Computed properties of SrPdNiAl5 (Imm2)

The starting structure is a calculated one from the Open Quantum Materials Database.

Our DFT code relaxed the cell in r2SCAN, with our DFT code's soft PAW datasets, plane waves to 500 eV, Gaussian smearing of 0.1 eV. A copy was also relaxed with PBEsol (our DFT code) and the machine-learned potential PET-OMat-S.

Computing times, on virtual CPUs of a shared AMD EPYC server
Method | k-points | One run
r2SCAN (our DFT code) | 10×10×10 | 2.5 min on 1 CPU
r2SCAN (VASP) | 10×10×10 | not given
PBEsol (our DFT code) | 10×10×10 | 2 min on 1 CPU
r2SCAN+rVV10 (our DFT code) | 10×10×10 | 77 s on 1 CPU
HSE06 (our DFT code) | 10×10×10 | 70 s on 16 CPUs
PET-OMat-S | n/a | under 1 s on 1 CPU
One run is the wall time to compute the 8-atom cell from scratch, at fixed geometry with those k-points, plus any analysis of its bands, orbitals and charges, which differs between methods.

The properties listed below are for a state with no moment on Ni. The density of states is a broadened average over interpolated bands, and can be 20% or more from the value at the Fermi level itself.

The crystal is orthorhombic, Imm2 (No. 44), with a = 4.051 Å, b = 7.238 Å, c = 9.904 Å. Its sites are Al 2b (1/2, 0, 0.491), 4d (0, 0.181, 0.336), 4d (0, 0.196, 0.656); Ni 2b (1/2, 0, 0.262); Sr 2a (0, 0, 0.999); Pd 2b (0, 1/2, 0.233).

Property | Method and value
Formation energy (eV/atom) | r2SCAN gives −0.584, PBEsol gives −0.560, PET-OMat-S gives −0.543
Volume per atom (Å³) | r2SCAN gives 18.15, PBEsol gives 17.89, PET-OMat-S gives 18.44
Bulk modulus (GPa) | PBEsol gives 84, PET-OMat-S gives 74
Density of states at E_F (states/eV per atom) | r2SCAN gives 0.31, PBEsol gives 0.34
Shear modulus (GPa) | PBEsol gives 51, PET-OMat-S gives 42
Debye temperature from elasticity (K) | PBEsol gives 425, PET-OMat-S gives 389
Highest phonon at Γ (cm⁻¹) | PBEsol gives 431, PET-OMat-S gives 412

It has no band gap in r2SCAN. It has none in HSE06 either.

At 0 K, PBEsol finds no imaginary vibration at the zone centre.